Relaxed structures from a DFT study of interstitial C in Ga2O3 (R-3c)

They can include metastable forms and reference structures, such as a clean host or a free molecule. Learned potentials proposed many of the starting structures, and made any amorphous part.

A periodic cell (CGa32O48, charge -1, net moment 1 μB), relaxed in HSE06:
81
Lattice="-4.9855 -8.6352 0 -9.971 0 0 -4.9855 -2.8784 -8.9624" pbc="T T T"
Ga -10.008 -8.576 -8.691
Ga -7.503 -4.298 -8.683
Ga -14.971 -8.619 -8.643
Ga -12.493 -4.268 -8.571
O -9.055 -10.014 -7.993
O -11.739 -8.721 -7.873
O -6.526 -5.732 -7.877
O -14.289 -4.428 -7.931
O -11.662 -2.684 -7.929
O -6.76 -2.72 -7.87
O -13.996 -10.057 -7.838
O -16.712 -8.706 -7.819
O -14.213 -7.049 -7.832
O -9.231 -7.017 -7.848
O -11.512 -5.722 -7.804
O -9.229 -4.418 -7.844
Ga -5.053 -2.767 -7.074
Ga -12.473 -7.194 -6.99
Ga -7.482 -7.112 -7.013
Ga -9.997 -2.872 -7
Ga -12.516 -10.065 -6.429
Ga -17.429 -9.904 -6.429
Ga -9.947 -5.766 -6.409
Ga -14.925 -5.73 -6.415
O -12.952 -3.764 -6.049
O -15.677 -10.202 -5.61
O -10.822 -10.106 -5.642
O -13.251 -8.563 -5.581
O -8.263 -8.36 -5.603
O -15.928 -7.178 -5.602
O -10.942 -7.202 -5.593
O -8.207 -5.839 -5.603
O -5.761 -4.207 -5.644
O -8.447 -2.877 -5.599
C -13.52 -2.636 -5.618
O -13.24 -6.097 -5.525
O -10.587 -4.25 -5.503
Ga -14.977 -8.634 -4.777
Ga -9.975 -8.638 -4.776
Ga -7.448 -4.286 -4.782
Ga -12.307 -4.589 -4.608
Ga -12.492 -7.316 -4.165
Ga -7.487 -7.168 -4.189
Ga -9.951 -2.884 -4.177
Ga -4.91 -2.882 -4.189
O -6.515 -8.643 -3.393
O -6.709 -5.62 -3.357
O -6.668 -3.003 -3.37
O -11.488 -8.659 -3.329
O -14.218 -7.368 -3.328
O -9.208 -7.294 -3.345
O -11.682 -5.746 -3.286
O -3.963 -4.383 -3.331
O -8.963 -4.31 -3.324
O -11.699 -3.044 -3.343
O -9.213 -1.331 -3.339
O -4.245 -1.238 -3.308
Ga -2.499 -1.438 -2.564
Ga -9.936 -5.757 -2.5
Ga -4.982 -5.776 -2.54
Ga -7.474 -1.468 -2.498
Ga -14.964 -8.638 -1.942
Ga -9.977 -8.624 -1.921
Ga -12.483 -4.293 -1.884
Ga -7.471 -4.31 -1.947
O -5.783 -7.058 -1.165
O -10.984 -1.433 -1.156
O -13.234 -8.774 -1.123
O -8.243 -8.743 -1.106
O -10.729 -7.045 -1.104
O -13.441 -5.738 -1.125
O -8.462 -5.737 -1.106
O -10.735 -4.433 -1.105
O -5.744 -4.422 -1.113
O -8.227 -2.759 -1.118
O -3.282 -2.726 -1.126
O -5.979 -1.428 -1.107
Ga -12.491 -7.197 -0.311
Ga -7.493 -7.176 -0.301
Ga -9.973 -2.852 -0.308
Ga -5.017 -2.838 -0.278

A periodic cell (CGa32O48, charge -2), relaxed in HSE06:
81
Lattice="-4.9855 -8.6352 0 -9.971 0 0 -4.9855 -2.8784 -8.9624" pbc="T T T"
Ga -10.026 -8.527 -8.716
Ga -7.484 -4.306 -8.683
Ga -14.976 -8.625 -8.627
Ga -12.532 -4.235 -8.333
O -9.062 -9.933 -8.078
O -14.358 -4.466 -7.986
O -11.739 -8.712 -7.867
O -9.229 -6.998 -7.853
O -6.544 -5.753 -7.881
O -11.614 -2.658 -7.943
O -6.745 -2.714 -7.867
O -13.984 -10.061 -7.83
O -16.705 -8.718 -7.801
O -14.218 -7.063 -7.824
O -11.509 -5.734 -7.794
O -9.211 -4.414 -7.845
Ga -5.012 -2.699 -7.146
Ga -12.491 -7.203 -6.964
Ga -7.484 -7.134 -7.012
Ga -9.974 -2.875 -6.986
Ga -12.498 -10.068 -6.405
Ga -9.942 -5.771 -6.402
Ga -14.937 -5.714 -6.412
Ga -17.428 -9.948 -6.35
O -12.896 -3.905 -6.184
C -13.601 -2.726 -5.824
O -15.658 -10.197 -5.59
O -10.85 -10.063 -5.574
O -13.25 -8.574 -5.568
O -8.267 -8.373 -5.598
O -15.933 -7.188 -5.594
O -10.942 -7.193 -5.586
O -8.219 -5.859 -5.588
O -5.817 -4.285 -5.581
O -8.432 -2.873 -5.593
O -13.269 -6.131 -5.502
O -10.537 -4.234 -5.505
Ga -14.967 -8.623 -4.766
Ga -9.978 -8.629 -4.751
Ga -7.467 -4.301 -4.754
Ga -12.314 -4.531 -4.645
Ga -4.905 -2.894 -4.312
Ga -7.482 -7.174 -4.186
Ga -9.931 -2.872 -4.167
Ga -12.486 -7.301 -4.145
O -6.516 -8.649 -3.397
O -3.96 -4.367 -3.36
O -11.696 -3.034 -3.365
O -6.664 -3.005 -3.36
O -11.498 -8.638 -3.288
O -14.217 -7.37 -3.318
O -9.205 -7.295 -3.336
O -11.671 -5.719 -3.318
O -6.723 -5.64 -3.321
O -8.969 -4.315 -3.321
O -9.2 -1.328 -3.318
O -4.244 -1.25 -3.327
Ga -4.972 -5.763 -2.562
Ga -2.511 -1.436 -2.575
Ga -9.945 -5.757 -2.496
Ga -7.457 -1.477 -2.429
Ga -14.953 -8.636 -1.924
Ga -9.977 -8.626 -1.914
Ga -12.484 -4.281 -1.918
Ga -7.466 -4.308 -1.946
O -5.798 -7.054 -1.181
O -13.43 -5.719 -1.178
O -10.993 -1.44 -1.171
O -13.242 -8.776 -1.085
O -8.24 -8.737 -1.105
O -10.728 -7.031 -1.103
O -8.467 -5.733 -1.096
O -10.743 -4.432 -1.115
O -5.732 -4.405 -1.115
O -8.222 -2.787 -1.119
O -3.28 -2.72 -1.137
O -5.959 -1.412 -1.099
Ga -12.502 -7.175 -0.307
Ga -7.493 -7.171 -0.299
Ga -9.962 -2.869 -0.338
Ga -5.018 -2.807 -0.287

A periodic cell (CGa32O48, charge +3, net moment 1 μB), relaxed in HSE06:
81
Lattice="-4.9855 -8.6352 0 -9.971 0 0 -4.9855 -2.8784 -8.9624" pbc="T T T"
Ga -7.478 -4.321 -8.84
Ga -9.946 -8.658 -8.616
Ga -14.987 -8.649 -8.616
Ga -12.458 -4.287 -8.615
O -14.177 -7.066 -7.85
O -13.964 -10.063 -7.846
O -8.982 -10.085 -7.838
O -16.703 -8.767 -7.837
O -11.72 -8.744 -7.85
O -9.234 -7.063 -7.845
O -11.492 -5.778 -7.849
O -6.562 -5.695 -7.77
O -14.193 -4.465 -7.845
O -9.119 -4.422 -7.762
O -6.746 -2.835 -7.772
O -11.705 -2.738 -7.836
Ga -7.504 -7.235 -7.046
Ga -4.942 -2.884 -7.048
Ga -9.99 -2.839 -7.045
Ga -12.464 -7.198 -6.915
Ga -17.45 -10.078 -6.401
Ga -12.469 -9.99 -6.413
Ga -14.88 -5.799 -6.412
Ga -10.046 -5.807 -6.411
Ga -7.484 -4.322 -6.008
O -8.284 -5.941 -5.664
O -5.679 -4.209 -5.669
O -8.478 -2.813 -5.663
O -15.709 -10.192 -5.602
O -10.752 -10.239 -5.587
O -13.243 -8.481 -5.566
O -8.251 -8.516 -5.602
O -15.952 -7.162 -5.586
O -10.967 -7.231 -5.564
O -13.184 -5.887 -5.566
O -10.691 -4.198 -5.586
O -13.434 -2.892 -5.601
Ga -9.979 -8.675 -4.767
Ga -14.985 -8.613 -4.766
Ga -12.43 -4.308 -4.766
Ga -7.517 -7.183 -4.235
Ga -9.94 -2.855 -4.234
Ga -4.981 -2.921 -4.237
Ga -12.464 -7.198 -4.112
C -7.478 -4.319 -3.656
O -6.511 -8.594 -3.374
O -9.207 -7.312 -3.358
O -4.023 -4.32 -3.36
O -11.664 -3.017 -3.373
O -9.207 -1.323 -3.358
O -4.261 -1.344 -3.375
O -11.497 -8.679 -3.333
O -14.227 -7.293 -3.332
O -11.667 -5.618 -3.333
O -6.848 -5.487 -3.312
O -8.805 -4.281 -3.312
O -6.782 -3.189 -3.315
Ga -2.493 -1.44 -2.643
Ga -9.959 -5.804 -2.481
Ga -4.954 -5.725 -2.481
Ga -7.523 -1.431 -2.481
Ga -9.994 -8.666 -1.943
Ga -14.968 -8.605 -1.943
Ga -12.429 -4.324 -1.943
O -13.232 -8.77 -1.109
O -8.244 -8.777 -1.149
O -10.722 -7.083 -1.11
O -5.776 -7.05 -1.107
O -8.48 -5.808 -1.062
O -13.439 -5.747 -1.108
O -10.691 -4.434 -1.106
O -5.693 -4.446 -1.062
Ga -7.48 -4.323 -1.099
O -3.241 -2.757 -1.147
O -8.264 -2.713 -1.062
O -5.968 -1.481 -1.104
O -10.953 -1.432 -1.148
Ga -7.494 -7.265 -0.259
Ga -12.465 -7.199 -0.311
Ga -4.923 -2.864 -0.258
Ga -10.018 -2.836 -0.259

A periodic cell (CGa32O48, charge +4), relaxed in DD-RSH-CAM:
81
Lattice="-4.9855 -8.6352 0 -9.971 0 0 -4.9855 -2.8784 -8.9624" pbc="T T T"
Ga -7.478 -4.321 -8.944
Ga -14.982 -8.665 -8.628
Ga -9.935 -8.645 -8.628
Ga -12.475 -4.285 -8.626
O -11.75 -8.646 -7.901
O -14.08 -7.088 -7.9
O -11.557 -5.85 -7.896
O -13.951 -10.077 -7.843
O -8.987 -10.075 -7.843
O -16.695 -8.767 -7.841
O -9.228 -7.045 -7.842
O -6.575 -5.665 -7.785
O -14.214 -4.47 -7.841
O -9.088 -4.424 -7.78
O -6.764 -2.859 -7.788
O -11.71 -2.746 -7.841
Ga -7.489 -7.233 -7.055
Ga -9.997 -2.852 -7.054
Ga -4.951 -2.871 -7.057
Ga -12.465 -7.198 -6.739
Ga -17.45 -10.078 -6.416
Ga -12.508 -10.018 -6.412
Ga -14.883 -5.752 -6.412
Ga -10.005 -5.828 -6.412
Ga -7.484 -4.322 -6.3
O -8.244 -5.903 -5.678
O -5.732 -4.192 -5.682
O -8.466 -2.869 -5.677
O -15.701 -10.191 -5.62
O -10.771 -10.227 -5.621
O -8.256 -8.508 -5.62
O -15.933 -7.15 -5.619
O -10.691 -4.22 -5.621
O -13.438 -2.9 -5.62
O -13.237 -8.503 -5.537
O -10.953 -7.217 -5.532
O -13.206 -5.88 -5.535
Ga -9.985 -8.69 -4.764
Ga -14.994 -8.599 -4.765
Ga -12.413 -4.307 -4.764
Ga -7.546 -7.187 -4.288
Ga -4.963 -2.943 -4.29
Ga -9.93 -2.829 -4.288
Ga -12.464 -7.198 -4.015
O -6.517 -8.581 -3.413
O -9.203 -7.306 -3.36
O -6.839 -5.427 -3.361
O -8.758 -4.319 -3.36
C -7.478 -4.319 -3.36
O -4.029 -4.32 -3.363
O -6.839 -3.211 -3.36
O -11.65 -3.019 -3.411
O -4.269 -1.356 -3.412
O -9.204 -1.33 -3.36
O -11.503 -8.694 -3.31
O -14.239 -7.281 -3.309
O -11.651 -5.617 -3.31
Ga -2.493 -1.44 -2.706
Ga -9.929 -5.811 -2.433
Ga -4.962 -5.696 -2.433
Ga -7.545 -1.453 -2.431
Ga -10.009 -8.677 -1.957
Ga -14.97 -8.587 -1.958
Ga -12.412 -4.334 -1.957
O -8.251 -8.778 -1.188
O -3.235 -2.764 -1.185
O -10.95 -1.425 -1.185
O -13.24 -8.771 -1.1
O -10.717 -7.089 -1.101
O -5.785 -7.052 -1.101
O -13.437 -5.741 -1.1
O -10.688 -4.423 -1.1
O -5.961 -1.489 -1.098
O -8.466 -5.774 -1.042
O -5.729 -4.45 -1.042
O -8.24 -2.742 -1.04
Ga -7.479 -4.324 -0.421
Ga -7.521 -7.263 -0.31
Ga -12.464 -7.199 -0.304
Ga -4.912 -2.889 -0.31
Ga -10.001 -2.814 -0.309

A periodic cell (CGa32O48, charge +2), relaxed in DD-RSH-CAM:
81
Lattice="-4.9855 -8.6352 0 -9.971 0 0 -4.9855 -2.8784 -8.9624" pbc="T T T"
Ga -7.478 -4.32 -8.776
Ga -9.964 -8.652 -8.624
Ga -14.974 -8.635 -8.624
Ga -12.454 -4.306 -8.625
O -13.98 -10.059 -7.861
O -9.229 -7.079 -7.859
O -14.182 -4.454 -7.86
O -8.987 -10.081 -7.835
O -16.697 -8.767 -7.835
O -11.713 -8.758 -7.816
O -14.192 -7.064 -7.818
O -11.485 -5.768 -7.816
O -6.52 -5.737 -7.839
O -9.181 -4.44 -7.836
O -6.732 -2.779 -7.837
O -11.708 -2.744 -7.835
Ga -7.501 -7.221 -7.062
Ga -4.955 -2.89 -7.062
Ga -9.98 -2.849 -7.062
Ga -12.464 -7.198 -6.941
Ga -17.45 -10.077 -6.401
Ga -12.468 -9.995 -6.445
Ga -14.884 -5.797 -6.445
Ga -10.042 -5.804 -6.443
O -8.281 -5.981 -5.729
Ga -7.48 -4.321 -5.653
O -5.643 -4.188 -5.732
O -8.515 -2.796 -5.729
O -10.764 -10.252 -5.564
O -15.719 -10.185 -5.593
O -13.244 -8.484 -5.572
O -8.253 -8.527 -5.592
O -10.963 -7.232 -5.571
O -15.956 -7.145 -5.565
O -13.186 -5.885 -5.572
O -10.673 -4.203 -5.563
O -13.422 -2.887 -5.591
Ga -9.983 -8.676 -4.764
Ga -14.984 -8.61 -4.765
Ga -12.428 -4.312 -4.764
Ga -7.516 -7.197 -4.232
Ga -4.968 -2.913 -4.232
Ga -9.953 -2.847 -4.232
Ga -12.464 -7.198 -4.139
C -7.478 -4.318 -3.75
O -6.507 -8.603 -3.367
O -9.207 -7.302 -3.359
O -4.029 -4.326 -3.36
O -11.673 -3.018 -3.367
O -9.199 -1.326 -3.359
O -4.256 -1.336 -3.366
O -11.496 -8.673 -3.337
O -14.224 -7.298 -3.336
O -11.673 -5.619 -3.336
O -6.879 -5.495 -3.213
O -8.796 -4.249 -3.213
O -6.758 -3.209 -3.215
Ga -2.493 -1.442 -2.592
Ga -9.962 -5.802 -2.464
Ga -4.954 -5.73 -2.464
Ga -7.52 -1.429 -2.464
Ga -9.992 -8.665 -1.945
Ga -14.97 -8.607 -1.945
Ga -12.431 -4.324 -1.944
Ga -7.479 -4.321 -1.407
O -13.233 -8.761 -1.116
O -8.246 -8.781 -1.147
O -10.73 -7.087 -1.117
O -5.769 -7.044 -1.117
O -13.432 -5.752 -1.115
O -10.69 -4.442 -1.118
O -3.236 -2.759 -1.146
O -5.977 -1.478 -1.116
O -10.956 -1.426 -1.145
O -8.484 -5.793 -1.028
O -5.701 -4.457 -1.028
O -8.252 -2.715 -1.028
Ga -7.493 -7.255 -0.265
Ga -12.465 -7.199 -0.298
Ga -4.931 -2.866 -0.263
Ga -10.013 -2.841 -0.264

A periodic cell (CGa32O48, charge +1, net moment 1 μB), relaxed in DD-RSH-CAM:
81
Lattice="-4.9855 -8.6352 0 -9.971 0 0 -4.9855 -2.8784 -8.9624" pbc="T T T"
Ga -14.953 -8.604 -8.675
Ga -9.987 -8.611 -8.662
Ga -7.512 -4.318 -8.685
Ga -12.491 -4.29 -8.628
O -13.969 -10.064 -7.895
O -9.011 -10.051 -7.851
O -11.718 -8.751 -7.859
O -9.246 -7.009 -7.886
O -6.512 -5.727 -7.871
O -9.24 -4.409 -7.876
O -6.762 -2.746 -7.899
O -16.694 -8.666 -7.837
O -14.205 -7.047 -7.841
O -11.508 -5.722 -7.846
O -14.227 -4.416 -7.817
O -11.713 -2.711 -7.829
Ga -5.044 -2.831 -7.094
Ga -12.471 -7.191 -7.021
Ga -7.53 -7.066 -7.019
Ga -9.964 -2.848 -7.028
Ga -12.48 -10.074 -6.45
Ga -10.009 -5.719 -6.464
Ga -17.26 -9.793 -6.448
Ga -14.96 -5.763 -6.418
O -10.733 -10.24 -5.669
O -15.531 -10.136 -5.656
O -13.179 -8.517 -5.588
O -8.272 -8.255 -5.643
O -15.925 -7.177 -5.585
O -10.965 -7.182 -5.626
O -13.226 -5.945 -5.592
O -8.297 -5.819 -5.642
O -5.865 -4.259 -5.605
O -10.751 -4.177 -5.595
O -8.459 -2.88 -5.62
O -13.62 -3.242 -5.462
C -3.176 -2.052 -5.041
Ga -9.989 -8.627 -4.891
Ga -14.911 -8.598 -4.76
Ga -7.584 -4.345 -4.789
Ga -12.383 -4.506 -4.677
Ga -12.438 -7.286 -4.19
Ga -7.482 -7.21 -4.183
Ga -5.141 -3.198 -4.178
Ga -9.965 -2.854 -4.21
O -3.885 -1.622 -3.913
O -11.387 -8.719 -3.376
O -6.486 -8.674 -3.388
O -9.004 -4.323 -3.368
O -14.166 -7.374 -3.338
O -9.231 -7.394 -3.339
O -11.697 -5.721 -3.339
O -6.746 -5.659 -3.347
O -4.021 -4.435 -3.277
O -11.651 -3.101 -3.304
O -6.76 -3.04 -3.33
O -9.187 -1.326 -3.333
Ga -9.957 -5.754 -2.54
Ga -5.014 -5.833 -2.493
Ga -7.465 -1.463 -2.501
Ga -2.39 -1.492 -2.509
Ga -14.929 -8.663 -1.955
Ga -10.027 -8.519 -1.86
Ga -12.479 -4.348 -1.887
Ga -7.491 -4.335 -1.935
O -8.261 -8.797 -1.21
O -3.267 -2.74 -1.162
O -5.918 -1.433 -1.186
O -13.199 -8.783 -1.103
O -5.751 -7.101 -1.138
O -10.779 -7.025 -1.082
O -13.454 -5.774 -1.079
O -8.478 -5.771 -1.139
O -10.724 -4.454 -1.11
O -5.766 -4.458 -1.111
O -8.227 -2.752 -1.097
O -10.943 -1.441 -1.12
Ga -12.51 -7.203 -0.252
Ga -7.489 -7.205 -0.32
Ga -9.97 -2.879 -0.29
Ga -5.008 -2.876 -0.312

A periodic cell (CGa32O48), relaxed in DD-RSH-CAM:
81
Lattice="-4.9855 -8.6352 0 -9.971 0 0 -4.9855 -2.8784 -8.9624" pbc="T T T"
Ga -9.945 -8.59 -8.684
Ga -14.937 -8.639 -8.638
Ga -12.448 -4.314 -8.641
Ga -7.443 -4.329 -8.613
O -8.943 -10.012 -7.867
O -6.468 -5.816 -7.875
O -14.19 -4.397 -7.853
O -6.692 -2.69 -7.909
O -13.962 -10.075 -7.817
O -16.663 -8.77 -7.823
O -11.664 -8.761 -7.849
O -14.13 -7.084 -7.809
O -9.188 -7.048 -7.824
O -11.446 -5.756 -7.825
O -9.178 -4.433 -7.795
O -11.688 -2.743 -7.836
Ga -4.915 -2.763 -7.13
Ga -12.365 -7.239 -6.988
Ga -7.459 -7.202 -7.001
Ga -9.974 -2.878 -6.981
Ga -17.428 -10.067 -6.408
Ga -12.469 -10.106 -6.406
Ga -14.801 -5.954 -6.408
Ga -9.975 -5.771 -6.397
O -6.518 -4.089 -5.996
O -15.744 -10.192 -5.565
O -10.718 -10.244 -5.635
O -13.204 -8.539 -5.581
O -8.236 -8.527 -5.588
O -15.948 -7.278 -5.596
O -10.9 -7.254 -5.59
O -13.062 -5.968 -5.58
O -10.74 -4.2 -5.573
O -13.425 -2.898 -5.649
O -8.297 -5.918 -5.52
O -8.592 -2.809 -5.531
C -5.468 -4.413 -5.369
Ga -9.954 -8.689 -4.768
Ga -12.467 -4.333 -4.752
Ga -14.939 -8.649 -4.744
Ga -7.783 -4.295 -4.614
Ga -12.423 -7.208 -4.167
Ga -7.48 -7.206 -4.173
Ga -10.06 -2.814 -4.154
Ga -4.996 -2.923 -4.068
O -14.188 -7.316 -3.367
O -6.726 -5.597 -3.37
O -11.472 -8.657 -3.346
O -6.508 -8.629 -3.325
O -9.206 -7.342 -3.321
O -11.676 -5.646 -3.328
O -9.085 -4.279 -3.275
O -3.911 -4.34 -3.254
O -11.732 -2.988 -3.328
O -6.803 -3.001 -3.3
O -9.24 -1.285 -3.317
O -4.241 -1.339 -3.345
Ga -9.978 -5.786 -2.488
Ga -4.968 -5.763 -2.525
Ga -7.5 -1.419 -2.494
Ga -2.502 -1.424 -2.482
Ga -14.959 -8.626 -1.936
Ga -9.966 -8.64 -1.931
Ga -12.445 -4.319 -1.902
Ga -7.459 -4.293 -1.865
O -8.238 -8.766 -1.109
O -13.21 -8.748 -1.115
O -10.706 -7.074 -1.095
O -5.724 -7.044 -1.136
O -13.423 -5.758 -1.087
O -8.436 -5.751 -1.098
O -10.708 -4.458 -1.08
O -5.714 -4.425 -1.104
O -8.238 -2.742 -1.063
O -3.235 -2.736 -1.084
O -10.947 -1.426 -1.097
O -5.957 -1.436 -1.092
Ga -12.436 -7.187 -0.284
Ga -7.459 -7.2 -0.293
Ga -9.982 -2.862 -0.269
Ga -4.956 -2.851 -0.254

A periodic cell (CGa32O48, charge -1, net moment 1 μB), relaxed in DD-RSH-CAM:
81
Lattice="-4.9855 -8.6352 0 -9.971 0 0 -4.9855 -2.8784 -8.9624" pbc="T T T"
Ga -10.009 -8.575 -8.7
Ga -7.503 -4.295 -8.693
Ga -14.972 -8.617 -8.65
Ga -12.493 -4.27 -8.581
O -9.062 -10.014 -7.999
O -11.741 -8.718 -7.879
O -6.529 -5.73 -7.877
O -14.284 -4.43 -7.924
O -11.666 -2.69 -7.925
O -6.762 -2.719 -7.874
O -13.996 -10.056 -7.836
O -16.711 -8.706 -7.812
O -14.214 -7.049 -7.833
O -9.23 -7.016 -7.85
O -11.511 -5.722 -7.807
O -9.227 -4.417 -7.847
Ga -5.059 -2.763 -7.072
Ga -12.472 -7.194 -6.989
Ga -7.482 -7.108 -7.005
Ga -9.995 -2.872 -6.998
Ga -12.518 -10.062 -6.431
Ga -17.421 -9.897 -6.43
Ga -9.944 -5.766 -6.416
Ga -14.922 -5.731 -6.414
O -12.959 -3.754 -6.021
O -15.672 -10.201 -5.61
O -10.826 -10.097 -5.649
O -13.252 -8.563 -5.579
O -8.26 -8.357 -5.599
O -15.926 -7.178 -5.6
O -10.939 -7.203 -5.6
O -8.207 -5.838 -5.605
O -5.763 -4.212 -5.641
O -8.445 -2.877 -5.598
C -13.52 -2.629 -5.612
O -13.23 -6.097 -5.532
O -10.583 -4.251 -5.507
Ga -14.975 -8.635 -4.77
Ga -9.977 -8.637 -4.773
Ga -7.447 -4.289 -4.78
Ga -12.299 -4.591 -4.605
Ga -12.492 -7.318 -4.177
Ga -7.488 -7.167 -4.193
Ga -9.947 -2.888 -4.182
Ga -4.919 -2.885 -4.186
O -6.516 -8.646 -3.395
O -6.71 -5.62 -3.356
O -6.67 -3.002 -3.369
O -11.492 -8.659 -3.33
O -14.216 -7.369 -3.33
O -9.208 -7.293 -3.343
O -11.678 -5.749 -3.294
O -3.963 -4.385 -3.327
O -8.961 -4.312 -3.324
O -11.693 -3.049 -3.338
O -9.213 -1.332 -3.339
O -4.248 -1.236 -3.304
Ga -2.499 -1.44 -2.558
Ga -9.939 -5.76 -2.494
Ga -4.981 -5.778 -2.534
Ga -7.476 -1.465 -2.488
Ga -14.966 -8.64 -1.95
Ga -7.472 -4.312 -1.952
Ga -9.977 -8.625 -1.931
Ga -12.484 -4.294 -1.89
O -5.782 -7.058 -1.171
O -10.982 -1.433 -1.155
O -13.236 -8.773 -1.124
O -8.242 -8.741 -1.107
O -10.732 -7.047 -1.103
O -13.44 -5.74 -1.127
O -8.465 -5.738 -1.108
O -10.737 -4.435 -1.103
O -5.744 -4.422 -1.111
O -8.231 -2.761 -1.122
O -3.281 -2.727 -1.125
O -5.978 -1.429 -1.109
Ga -12.496 -7.199 -0.302
Ga -7.492 -7.175 -0.297
Ga -9.976 -2.852 -0.297
Ga -5.016 -2.838 -0.272

A periodic cell (CGa32O48, charge -2), relaxed in DD-RSH-CAM:
81
Lattice="-4.9855 -8.6352 0 -9.971 0 0 -4.9855 -2.8784 -8.9624" pbc="T T T"
Ga -10.029 -8.52 -8.727
Ga -7.482 -4.303 -8.693
Ga -14.978 -8.629 -8.639
Ga -12.531 -4.232 -8.295
O -9.07 -9.929 -8.096
O -14.348 -4.482 -7.971
O -11.742 -8.71 -7.874
O -9.232 -6.994 -7.851
O -6.549 -5.753 -7.88
O -9.209 -4.414 -7.851
O -11.614 -2.659 -7.935
O -6.742 -2.711 -7.87
O -13.983 -10.059 -7.829
O -16.708 -8.721 -7.794
O -14.221 -7.071 -7.827
O -11.51 -5.731 -7.787
Ga -5.009 -2.686 -7.157
Ga -12.492 -7.207 -6.963
Ga -7.486 -7.132 -7.004
Ga -9.965 -2.873 -6.983
Ga -12.501 -10.066 -6.406
Ga -9.941 -5.771 -6.407
Ga -14.941 -5.723 -6.41
Ga -17.414 -9.936 -6.346
O -12.9 -3.883 -6.159
C -13.605 -2.714 -5.823
O -15.65 -10.198 -5.588
O -10.854 -10.054 -5.58
O -13.251 -8.573 -5.567
O -8.266 -8.367 -5.592
O -15.933 -7.195 -5.591
O -10.94 -7.196 -5.59
O -8.219 -5.861 -5.591
O -5.813 -4.3 -5.564
O -8.429 -2.874 -5.591
O -13.26 -6.133 -5.518
O -10.532 -4.232 -5.512
Ga -14.964 -8.629 -4.754
Ga -7.464 -4.306 -4.752
Ga -9.982 -8.629 -4.747
Ga -12.306 -4.533 -4.638
Ga -4.919 -2.893 -4.314
Ga -12.488 -7.301 -4.159
Ga -7.484 -7.175 -4.191
Ga -9.925 -2.875 -4.173
O -6.516 -8.65 -3.395
O -3.957 -4.37 -3.36
O -11.69 -3.04 -3.361
O -6.669 -3.005 -3.36
O -11.503 -8.633 -3.29
O -14.219 -7.371 -3.323
O -9.208 -7.294 -3.336
O -11.669 -5.717 -3.329
O -6.722 -5.642 -3.32
O -8.967 -4.322 -3.329
O -9.202 -1.328 -3.315
O -4.242 -1.24 -3.326
Ga -4.971 -5.765 -2.555
Ga -2.509 -1.437 -2.569
Ga -9.947 -5.76 -2.49
Ga -7.458 -1.472 -2.411
Ga -7.468 -4.311 -1.957
Ga -14.954 -8.637 -1.932
Ga -9.979 -8.629 -1.928
Ga -12.486 -4.28 -1.923
O -5.798 -7.052 -1.187
O -13.427 -5.718 -1.181
O -10.991 -1.439 -1.166
O -13.246 -8.774 -1.086
O -8.242 -8.737 -1.104
O -10.733 -7.031 -1.105
O -8.469 -5.738 -1.102
O -10.743 -4.433 -1.117
O -5.735 -4.405 -1.11
O -8.233 -2.795 -1.137
O -3.278 -2.717 -1.139
O -5.952 -1.417 -1.111
Ga -12.507 -7.179 -0.301
Ga -7.492 -7.172 -0.294
Ga -9.961 -2.869 -0.326
Ga -5.019 -2.805 -0.281

A periodic cell (CGa32O48, charge +3, net moment 1 μB), relaxed in DD-RSH-CAM:
81
Lattice="-4.9855 -8.6352 0 -9.971 0 0 -4.9855 -2.8784 -8.9624" pbc="T T T"
Ga -7.478 -4.321 -8.847
Ga -9.948 -8.659 -8.618
Ga -14.987 -8.648 -8.618
Ga -12.457 -4.288 -8.618
O -13.967 -10.063 -7.846
O -8.983 -10.084 -7.837
O -16.703 -8.766 -7.836
O -11.723 -8.746 -7.846
O -14.178 -7.063 -7.846
O -9.232 -7.066 -7.845
O -11.488 -5.779 -7.846
O -6.563 -5.691 -7.772
O -14.193 -4.463 -7.845
O -9.115 -4.423 -7.764
O -6.748 -2.838 -7.774
O -11.704 -2.739 -7.835
Ga -7.504 -7.235 -7.041
Ga -4.942 -2.884 -7.043
Ga -9.99 -2.839 -7.04
Ga -12.464 -7.197 -6.909
Ga -17.45 -10.078 -6.407
Ga -12.471 -9.992 -6.418
Ga -14.881 -5.795 -6.418
Ga -10.042 -5.809 -6.416
Ga -7.484 -4.322 -6.03
O -8.278 -5.939 -5.677
O -5.683 -4.205 -5.683
O -8.479 -2.819 -5.678
O -15.708 -10.192 -5.602
O -10.752 -10.238 -5.588
O -13.241 -8.482 -5.568
O -8.251 -8.515 -5.603
O -15.951 -7.162 -5.586
O -10.967 -7.23 -5.566
O -13.185 -5.888 -5.568
O -10.691 -4.199 -5.587
O -13.435 -2.893 -5.602
Ga -9.98 -8.675 -4.762
Ga -14.984 -8.612 -4.761
Ga -12.429 -4.309 -4.761
Ga -7.519 -7.185 -4.244
Ga -9.941 -2.852 -4.244
Ga -4.978 -2.922 -4.246
Ga -12.464 -7.198 -4.118
C -7.478 -4.318 -3.655
O -6.512 -8.596 -3.378
O -9.207 -7.311 -3.358
O -4.023 -4.32 -3.36
O -11.666 -3.016 -3.376
O -9.207 -1.324 -3.358
O -4.258 -1.343 -3.378
O -11.497 -8.678 -3.33
O -14.226 -7.294 -3.329
O -11.669 -5.62 -3.329
O -6.85 -5.482 -3.311
O -8.8 -4.28 -3.311
O -6.784 -3.192 -3.314
Ga -2.494 -1.44 -2.635
Ga -9.961 -5.808 -2.47
Ga -4.949 -5.725 -2.471
Ga -7.527 -1.427 -2.47
Ga -9.994 -8.668 -1.948
Ga -14.97 -8.605 -1.949
Ga -12.428 -4.324 -1.947
O -13.233 -8.77 -1.106
O -8.244 -8.777 -1.145
O -10.721 -7.083 -1.107
O -5.776 -7.051 -1.105
O -13.439 -5.747 -1.105
O -5.696 -4.451 -1.05
O -10.692 -4.433 -1.104
Ga -7.48 -4.323 -1.11
O -3.24 -2.757 -1.144
O -8.258 -2.713 -1.051
O -5.968 -1.482 -1.102
O -10.954 -1.432 -1.144
O -8.483 -5.803 -1.05
Ga -7.497 -7.262 -0.254
Ga -12.464 -7.199 -0.303
Ga -4.924 -2.869 -0.254
Ga -10.014 -2.834 -0.255
